Orthorhombic In6PAs4Sb from first principles

This crystal was modelled from Ga6PAs4Sb (Pmm2; itself made from GaAs by substitution) by replacing Ga by In.

How was it computed?
r2SCAN: meta-GGA DFT (VASP), gave the structure
HSE06: hybrid DFT (VASP), at the r2SCAN geometry

Computing times, on virtual CPUs of a shared Intel Xeon server
Method | k-points | One run
r2SCAN (VASP) | 6×6×2 | 4.6 min on 4 CPUs
r2SCAN+D3(BJ) (VASP) | 6×6×2 | 32 min on 2 CPUs
OFR2 (VASP) | 6×6×2 | 2.3 min on 4 CPUs
HSE06 (VASP) | 4×4×1 | 5.8 min on 16 CPUs
One run is the wall time to compute the 12-atom cell from scratch, at fixed geometry with those k-points, plus any analysis of its bands, orbitals and charges, which differs between methods.

Spin-orbit coupling is left out of the properties listed below, though the crystal holds Sb. The formation energy's elemental references include orthorhombic P. The thermal expansion is from quasi-harmonic theory to first order, for the perfect crystal. Against 74 measured crystals, r2SCAN's mean coefficient was typically 10% off, and one time in ten 30% or more. PBEsol's was no worse, at 9% and 21%. The phonons were computed in supercells, with k-meshes of their own. The learned potential's expansion is only a rough guide: typically 10% off PBEsol's, and at times a third or more.

Where are the atoms?
The crystal is orthorhombic (Pmm2). Its primitive cell in fractional coordinates:
a, b, c = 4.354, 4.354, 18.409 Å; α, β, γ = 90°, 90°, 90°
P 0.5 0 0.9125
In 0 0 0.9891
In 0.5 0.5 0.1537
In 0 0 0.3424
In 0.5 0.5 0.5073
In 0 0 0.6717
In 0.5 0.5 0.8358
As 0 0.5 0.4249
As 0.5 0 0.5895
As 0 0.5 0.7538
As 0 0.5 0.0713
Sb 0.5 0 0.248

What does the calculation predict?
Band gap (eV): r2SCAN gives 0.02, HSE06 gives 0.31
Formation energy (eV/atom): r2SCAN gives −0.346
Volume per atom (Å³): r2SCAN gives 29.08
Mean linear thermal expansion coefficient at 300 K (10⁻⁶/K): r2SCAN gives 4.61

The r2SCAN gap is so narrow that the bands may be crossed or inverted. PBEsol in the program VASP disagrees on the formation energy, giving −0.159 eV/atom. The machine-learned potential PET-OMAD-S disagrees on the formation energy, giving −0.166 eV/atom.

What is known of its stability?
At 0 K, r2SCAN finds no imaginary vibration at the zone centre.